Relaxed structures: BaAg2BiP

In BaAg2BiP, one Ag atom in 16 (4-fold site) was replaced by Mg or Au. All runs used one cell of 40 atoms, in which the atoms and the lattice relaxed.

BaAg2BiP (P4/nmm), relaxed in r2SCAN:
{"group": "P4/nmm", "origin": 2, "cell": {"a": 4.682, "c": 11.541}, "sites": [["Ag", "2a", 0.25, 0.75, 0], ["Ag", "2c", 0.25, 0.25, 0.6663], ["Ba", "2c", 0.25, 0.25, 0.2149], ["Bi", "2b", 0.25, 0.75, 0.5], ["P", "2c", 0.25, 0.25, 0.8798]]}

BaAg2BiP (P4/nmm), relaxed in PBEsol:
{"group": "P4/nmm", "origin": 2, "cell": {"a": 4.624, "c": 11.33}, "sites": [["Ag", "2a", 0.25, 0.75, 0], ["Ag", "2c", 0.25, 0.25, 0.6666], ["Ba", "2c", 0.25, 0.25, 0.2158], ["Bi", "2b", 0.25, 0.75, 0.5], ["P", "2c", 0.25, 0.25, 0.8819]]}

BaAg2BiP (P4/nmm), relaxed in r2SCAN+SOC:
{"group": "P4/nmm", "origin": 2, "cell": {"a": 4.707, "c": 11.456}, "sites": [["Ag", "2a", 0.25, 0.75, 0], ["Ag", "2c", 0.25, 0.25, 0.6661], ["Ba", "2c", 0.25, 0.25, 0.2153], ["Bi", "2b", 0.25, 0.75, 0.5], ["P", "2c", 0.25, 0.25, 0.8805]]}

BaAg2BiP (P4/nmm), relaxed in HSE06:
{"group": "P4/nmm", "origin": 2, "cell": {"a": 4.655, "c": 11.694}, "sites": [["Ag", "2a", 0.25, 0.75, 0], ["Ag", "2c", 0.25, 0.25, 0.6667], ["Ba", "2c", 0.25, 0.25, 0.2126], ["Bi", "2b", 0.25, 0.75, 0.5], ["P", "2c", 0.25, 0.25, 0.8782]]}

Mg substituting for Ag (4-fold site) in BaAg2BiP (P4/nmm), 1 in 16, relaxed in r2SCAN:
{"group": "I-4m2", "cell": {"a": 9.39, "c": 23.013}, "sites": [["Ag", "2b", 0, 0, 0.5], ["Ag", "4f", 0, 0.5, 0.5032], ["Ag", "8g", 0.2468, 0.2468, 0], ["Ag", "8i", 0, 0.2454, 0.6672], ["Ag", "8i", 0, 0.25, 0.1675], ["Ba", "8i", 0, 0.2499, 0.3936], ["Ba", "8i", 0, 0.2569, 0.8879], ["Bi", "2c", 0, 0.5, 0.25], ["Bi", "2d", 0, 0.5, 0.75], ["Bi", "4e", 0, 0, 0.2504], ["Bi", "8h", 0.2496, 0.2504, 0.25], ["Mg", "2a", 0, 0, 0], ["P", "8i", 0, 0.241, 0.0604], ["P", "8i", 0, 0.2502, 0.5599]]}

Mg substituting for Ag (4-fold site) in BaAg2BiP (P4/nmm), 1 in 16, relaxed in PBEsol:
{"group": "I-4m2", "cell": {"a": 9.273, "c": 22.624}, "sites": [["Ag", "2b", 0, 0, 0.5], ["Ag", "4f", 0, 0.5, 0.5019], ["Ag", "8g", 0.2474, 0.2474, 0], ["Ag", "8i", 0, 0.2465, 0.667], ["Ag", "8i", 0, 0.2497, 0.1675], ["Ba", "8i", 0, 0.2497, 0.3927], ["Ba", "8i", 0, 0.2569, 0.8883], ["Bi", "2c", 0, 0.5, 0.25], ["Bi", "2d", 0, 0.5, 0.75], ["Bi", "4e", 0, 0, 0.2503], ["Bi", "8h", 0.2497, 0.2503, 0.25], ["Mg", "2a", 0, 0, 0], ["P", "8i", 0, 0.2452, 0.0598], ["P", "8i", 0, 0.2502, 0.559]]}

Mg substituting for Ag (4-fold site) in BaAg2BiP (P4/nmm), 1 in 16, relaxed in r2SCAN+SOC:
{"group": "I-4m2", "cell": {"a": 9.435, "c": 22.86}, "sites": [["Ag", "2b", 0, 0, 0.5], ["Ag", "4f", 0, 0.5, 0.5035], ["Ag", "8g", 0.2464, 0.2464, 0], ["Ag", "8i", 0, 0.2457, 0.6672], ["Ag", "8i", 0, 0.2499, 0.1676], ["Ba", "8i", 0, 0.25, 0.3934], ["Ba", "8i", 0, 0.257, 0.8873], ["Bi", "2c", 0, 0.5, 0.25], ["Bi", "2d", 0, 0.5, 0.75], ["Bi", "4e", 0, 0, 0.2505], ["Bi", "8h", 0.2496, 0.2504, 0.25], ["Mg", "2a", 0, 0, 0], ["P", "8i", 0, 0.2409, 0.0601], ["P", "8i", 0, 0.2503, 0.5595]]}

Mg substituting for Ag (4-fold site) in BaAg2BiP (P4/nmm), 1 in 16, relaxed in HSE06:
{"group": "I-4m2", "cell": {"a": 9.351, "c": 23.229}, "sites": [["Ag", "2b", 0, 0, 0.5], ["Ag", "4f", 0, 0.5, 0.5024], ["Ag", "8g", 0.248, 0.248, 0], ["Ag", "8i", 0, 0.2457, 0.6675], ["Ag", "8i", 0, 0.2498, 0.1672], ["Ba", "8i", 0, 0.2491, 0.3937], ["Ba", "8i", 0, 0.257, 0.8888], ["Bi", "2c", 0, 0.5, 0.25], ["Bi", "2d", 0, 0.5, 0.75], ["Bi", "4e", 0, 0, 0.25], ["Bi", "8h", 0.2495, 0.2505, 0.25], ["Mg", "2a", 0, 0, 0], ["P", "8i", 0, 0.2411, 0.0606], ["P", "8i", 0, 0.2501, 0.5608]]}

Au substituting for Ag (4-fold site) in BaAg2BiP (P4/nmm), 1 in 16, relaxed in r2SCAN:
{"group": "I-4m2", "cell": {"a": 9.372, "c": 23.029}, "sites": [["Ag", "2b", 0, 0, 0.5], ["Ag", "4f", 0, 0.5, 0.0007], ["Ag", "8g", 0.2449, 0.2449, 0.5], ["Ag", "8i", 0, 0.2486, 0.166], ["Ag", "8i", 0, 0.2512, 0.6676], ["Au", "2a", 0, 0, 0], ["Ba", "8i", 0, 0.2492, 0.8937], ["Ba", "8i", 0, 0.2492, 0.3915], ["Bi", "2c", 0, 0.5, 0.25], ["Bi", "2d", 0, 0.5, 0.75], ["Bi", "4e", 0, 0, 0.2495], ["Bi", "8h", 0.2495, 0.2505, 0.25], ["P", "8i", 0, 0.2482, 0.0587], ["P", "8i", 0, 0.2496, 0.5607]]}

Au substituting for Ag (4-fold site) in BaAg2BiP (P4/nmm), 1 in 16, relaxed in PBEsol:
{"group": "I-4m2", "cell": {"a": 9.256, "c": 22.609}, "sites": [["Ag", "2b", 0, 0, 0.5], ["Ag", "4f", 0, 0.5, 0.0002], ["Ag", "8g", 0.2462, 0.2462, 0.5], ["Ag", "8i", 0, 0.2492, 0.1661], ["Ag", "8i", 0, 0.2506, 0.6673], ["Au", "2a", 0, 0, 0], ["Ba", "8i", 0, 0.2494, 0.8927], ["Ba", "8i", 0, 0.2495, 0.3913], ["Bi", "2c", 0, 0.5, 0.25], ["Bi", "2d", 0, 0.5, 0.75], ["Bi", "4e", 0, 0, 0.2496], ["Bi", "8h", 0.2497, 0.2503, 0.25], ["P", "8i", 0, 0.2481, 0.058], ["P", "8i", 0, 0.2497, 0.5596]]}

Au substituting for Ag (4-fold site) in BaAg2BiP (P4/nmm), 1 in 16, relaxed in r2SCAN+SOC:
{"group": "I-4m2", "cell": {"a": 9.423, "c": 22.844}, "sites": [["Ag", "2b", 0, 0, 0.5], ["Ag", "4f", 0, 0.5, 0.0008], ["Ag", "8g", 0.2442, 0.2442, 0.5], ["Ag", "8i", 0, 0.2486, 0.1659], ["Ag", "8i", 0, 0.2511, 0.6678], ["Au", "2a", 0, 0, 0], ["Ba", "8i", 0, 0.249, 0.8937], ["Ba", "8i", 0, 0.249, 0.391], ["Bi", "2c", 0, 0.5, 0.25], ["Bi", "2d", 0, 0.5, 0.75], ["Bi", "4e", 0, 0, 0.2493], ["Bi", "8h", 0.2494, 0.2506, 0.25], ["P", "8i", 0, 0.2474, 0.058], ["P", "8i", 0, 0.2495, 0.5605]]}

Au substituting for Ag (4-fold site) in BaAg2BiP (P4/nmm), 1 in 16, relaxed in HSE06:
{"group": "I-4m2", "cell": {"a": 9.317, "c": 23.322}, "sites": [["Ag", "2b", 0, 0, 0.5], ["Ag", "4f", 0, 0.5, 0.0006], ["Ag", "8g", 0.246, 0.246, 0.5], ["Ag", "8i", 0, 0.2486, 0.1659], ["Ag", "8i", 0, 0.2512, 0.6672], ["Au", "2a", 0, 0, 0], ["Ba", "8i", 0, 0.2491, 0.3927], ["Ba", "8i", 0, 0.2492, 0.8947], ["Bi", "2c", 0, 0.5, 0.25], ["Bi", "2d", 0, 0.5, 0.75], ["Bi", "4e", 0, 0, 0.2496], ["Bi", "8h", 0.2496, 0.2504, 0.25], ["P", "8i", 0, 0.2479, 0.0596], ["P", "8i", 0, 0.2496, 0.5613]]}
